KTlSSe (I212121)

This crystal was derived from LiTlSSe (I212121) by replacing Li by K.

The geometry is from r2SCAN (our DFT code, 500 eV cutoff) under symmetry constraints. Single-point runs followed with G0W0@HSE06 (VASP).

Computing times, on virtual CPUs of a shared Intel Xeon server
Method | k-points | One run
r2SCAN (our DFT code) | 6×6×6 | 3.5 min on 2 CPUs
TASK (GPAW) | 6×6×6 | not given
r2SCAN+D3(BJ)-ATM+SOC (our DFT code) | 6×6×6 | 6.3 min on 2 CPUs
HSE06 (our DFT code) | 3×3×3 | 2.5 min on 1 CPU
HISS+SOC (our DFT code) | 3×3×3 | 6.9 min on 4 CPUs
G0W0@HSE06 (VASP) | 3×3×3 | not given
evGW@r2SCAN (VASP) | 3×3×3 | not given
One run is the wall time to compute the 8-atom cell from scratch, at fixed geometry with those k-points, plus any analysis of its bands, orbitals and charges, which differs between methods.

The cell's proportions changed by 67% as it relaxed. A machine-learned potential finds that this structure, once disturbed, distorts and gains at least 6 meV per atom. The G0W0@HSE06 gap is rough, as its basis and k-mesh aren't fully converged. Spin-orbit coupling is left out of the properties listed below, though the crystal holds Tl. The formation energy's elemental references include the S8 molecule.

The crystal is orthorhombic (I212121). Its primitive cell in POSCAR format:
KTlSSe
1.0
-3.7298 3.7695 4.5615
3.7298 -3.7695 4.5615
3.7298 3.7695 -4.5615
K S Se Tl
2 2 2 2
Direct
0.8469 0.0969 0.75
0.6531 0.4031 0.25
0.069 0.25 0.319
0.431 0.75 0.181
0.75 0.5576 0.8076
0.25 0.9424 0.6924
0.3677 0.6177 0.75
0.1323 0.8823 0.25

Method | Band gap (eV) | Formation energy (eV/atom) | Volume per atom (Å³) | Harmonic-mean electron mass (m_e)
r2SCAN | 1.13 | −0.767 | 32.07 | 0.341
G0W0@HSE06 | 2.08 | n/a | n/a | n/a

In r2SCAN the gap is direct; the valence edge is mainly Se p and S p. evGW@r2SCAN tends to overestimate gaps. The self-consistent evGW@r2SCAN in the program VASP gives a band gap of 2.13 eV. TASK in the program GPAW disagrees on the harmonic-mean electron mass, giving 0.617 m_e. Local-orbital BLYP in the program SIESTA disagrees on the volume per atom, giving 37.65 Å³.

At 0 K, r2SCAN finds no imaginary vibration at the zone centre, though the machine-learned potential MACE-MPA-0 finds it unstable against strain.